Relaxed structures: Pt3Ag

In Pt3Ag, one Ag atom in 8 was replaced by Be, Er or Lu. All runs used one cell of 32 atoms, in which the atoms and the lattice relaxed.

Pt3Ag (Pm-3m), relaxed in PBEsol:
{"group": "Pm-3m", "cell": {"a": 3.939}, "sites": [["Ag", "1a", 0, 0, 0], ["Pt", "3c", 0, 0.5, 0.5]]}

Be substituting for Ag in Pt3Ag (Pm-3m), 1 in 8, relaxed in PBEsol:
{"group": "Pm-3m", "cell": {"a": 7.845}, "sites": [["Ag", "1b", 0.5, 0.5, 0.5], ["Ag", "3c", 0, 0.5, 0.5], ["Ag", "3d", 0, 0, 0.5], ["Be", "1a", 0, 0, 0], ["Pt", "12i", 0, 0.2444, 0.2444], ["Pt", "12j", 0.2489, 0.2489, 0.5]]}

Be substituting for Ag in Pt3Ag (Pm-3m), 1 in 8, relaxed in r2SCAN:
{"group": "Pm-3m", "cell": {"a": 7.9}, "sites": [["Ag", "1b", 0.5, 0.5, 0.5], ["Ag", "3c", 0, 0.5, 0.5], ["Ag", "3d", 0, 0, 0.5], ["Be", "1a", 0, 0, 0], ["Pt", "12i", 0, 0.2439, 0.2439], ["Pt", "12j", 0.2489, 0.2489, 0.5]]}

Er substituting for Ag in Pt3Ag (Pm-3m), 1 in 8, spin-polarized, relaxed in PBEsol:
{"group": "Pm-3m", "cell": {"a": 7.908}, "sites": [["Ag", "1b", 0.5, 0.5, 0.5], ["Ag", "3c", 0, 0.5, 0.5], ["Ag", "3d", 0, 0, 0.5], ["Er", "1a", 0, 0, 0], ["Pt", "12i", 0, 0.2518, 0.2518], ["Pt", "12j", 0.2505, 0.2505, 0.5]]}

Lu substituting for Ag in Pt3Ag (Pm-3m), 1 in 8, relaxed in PBEsol:
{"group": "Pm-3m", "cell": {"a": 7.903}, "sites": [["Ag", "1b", 0.5, 0.5, 0.5], ["Ag", "3c", 0, 0.5, 0.5], ["Ag", "3d", 0, 0, 0.5], ["Lu", "1a", 0, 0, 0], ["Pt", "12i", 0, 0.2514, 0.2514], ["Pt", "12j", 0.2503, 0.2503, 0.5]]}

Lu substituting for Ag in Pt3Ag (Pm-3m), 1 in 8, relaxed in r2SCAN:
{"group": "Pm-3m", "cell": {"a": 7.961}, "sites": [["Ag", "1b", 0.5, 0.5, 0.5], ["Ag", "3c", 0, 0.5, 0.5], ["Ag", "3d", 0, 0, 0.5], ["Lu", "1a", 0, 0, 0], ["Pt", "12i", 0, 0.2513, 0.2513], ["Pt", "12j", 0.2504, 0.2504, 0.5]]}
